Relaxed structures: Sn3Ge4

One point defect at a time was put into Sn3Ge4: Sn vacancy (site 3 of 3); Sn interstitial. The perfect cell has 28 atoms. Its lattice was held, and the atoms relaxed.

A neutral Sn vacancy (site 3 of 3) in Sn3Ge4 (P-1), 28-atom cell, relaxed in r2SCAN:
27
Lattice="7.1071 2.1445 -0.0059 -0.0004 8.5796 -0.0001 -1.3025 -4.2899 12.8145" pbc="T T T"
Ge 5.88 8.556 0.005
Sn 5.119 2.183 1.336
Sn 5.114 6.426 1.462
Ge 2.46 2.219 1.769
Ge 2.459 6.416 1.865
Sn 1.804 0.036 3.243
Sn 1.842 4.284 3.354
Ge 6.287 2.148 3.736
Ge 6.327 6.345 3.868
Sn 5.678 8.576 5.165
Sn 5.675 4.181 5.353
Ge 3.051 0.002 5.653
Ge 2.991 4.255 5.793
Ge 2.468 2.061 7.023
Ge 2.49 6.478 6.998
Sn -0.128 -1.964 7.716
Sn -0.106 1.666 8.057
Ge -0.622 4.237 8.868
Sn 4.201 2.128 9.113
Sn 3.872 6.465 9.336
Ge 3.235 0.119 10.676
Ge 3.316 4.213 10.667
Ge 0.679 0.19 10.937
Sn 0.657 4.328 11.19
Ge -0.035 -1.912 12.355
Ge -0.043 2.083 12.486
Ge 4.584 0.067 12.777

A neutral Sn vacancy (site 3 of 3) in Sn3Ge4 (P-1), 28-atom cell, relaxed in PBEsol:
27
Lattice="7.0899 2.1388 -0.0102 -0.003 8.5652 -0.0014 -1.3054 -4.2842 12.7951" pbc="T T T"
Ge 5.865 8.532 -0.008
Sn 5.106 2.171 1.335
Sn 5.102 6.413 1.469
Ge 2.448 2.207 1.752
Ge 2.446 6.396 1.841
Sn 1.802 0.031 3.238
Sn 1.842 4.27 3.353
Ge 6.269 2.149 3.741
Ge 6.312 6.352 3.879
Sn 5.693 8.577 5.214
Sn 5.661 4.188 5.359
Ge 3.052 0.004 5.651
Ge 2.976 4.257 5.8
Ge 2.448 2.059 7.014
Ge 2.46 6.478 6.993
Sn -0.14 -1.832 7.813
Sn -0.117 1.621 8.054
Ge -0.602 4.237 8.784
Sn 4.217 2.114 9.088
Sn 3.879 6.449 9.309
Ge 3.201 0.114 10.646
Ge 3.293 4.19 10.638
Ge 0.635 0.143 10.847
Sn 0.632 4.299 11.142
Ge -0.046 -1.925 12.319
Ge -0.051 2.041 12.434
Ge 4.56 0.059 12.745

A neutral Sn interstitial in Sn3Ge4 (P-1), 28-atom cell, relaxed in r2SCAN:
29
Lattice="7.1071 2.1445 -0.0059 -0.0004 8.5796 -0.0001 -1.3025 -4.2899 12.8145" pbc="T T T"
Ge 5.924 8.613 0.121
Ge 5.939 4.275 0.195
Sn 5.17 2.155 1.505
Sn 5.202 6.466 1.456
Ge 2.512 2.256 1.738
Ge 2.605 6.54 1.912
Sn 2.053 0.171 3.241
Sn 1.894 4.374 3.202
Ge 6.617 2.188 3.711
Ge 6.415 6.588 3.78
Sn 5.859 4.337 5.002
Sn 5.814 8.751 5.174
Ge 3.396 1.217 5.263
Ge 3.343 3.689 5.259
Ge 2.699 6.959 6.947
Ge 2.412 0.835 7.436
Sn -0.056 1.96 7.544
Sn 0.09 -2.143 7.627
Sn 2.318 4.116 7.703
Ge -0.626 4.199 8.923
Ge -0.727 -0.084 9.04
Sn 3.848 6.439 9.379
Sn 3.822 1.945 9.491
Ge 3.349 4.235 10.82
Ge 3.28 -0.116 10.997
Sn 0.706 4.278 11.203
Sn 0.646 0.053 11.281
Ge -0.069 -2.14 12.493
Ge -0.031 2.211 12.656

A neutral Sn interstitial in Sn3Ge4 (P-1), 28-atom cell, relaxed in PBEsol:
29
Lattice="7.0899 2.1388 -0.0102 -0.003 8.5652 -0.0014 -1.3054 -4.2842 12.7951" pbc="T T T"
Ge 5.914 8.608 0.102
Ge 5.93 4.237 0.197
Sn 5.196 6.45 1.421
Sn 5.143 2.134 1.523
Ge 2.492 2.26 1.753
Ge 2.61 6.543 1.916
Sn 1.887 4.386 3.214
Sn 2.044 0.174 3.264
Ge 6.586 2.151 3.725
Ge 6.389 6.593 3.755
Sn 5.843 4.335 4.968
Sn 5.743 8.715 5.189
Ge 3.358 1.263 5.286
Ge 3.319 3.747 5.302
Ge 2.727 6.939 6.818
Ge 2.377 0.803 7.459
Sn -0.074 1.952 7.516
Sn 0.131 -2.146 7.586
Sn 2.274 4.09 7.776
Ge -0.624 4.193 8.897
Ge -0.716 -0.104 9.011
Sn 3.825 6.439 9.292
Sn 3.817 1.903 9.481
Ge 3.362 4.228 10.761
Ge 3.258 -0.155 10.981
Sn 0.723 4.271 11.17
Sn 0.635 0.063 11.264
Ge -0.067 -2.139 12.468
Ge -0.027 2.223 12.642
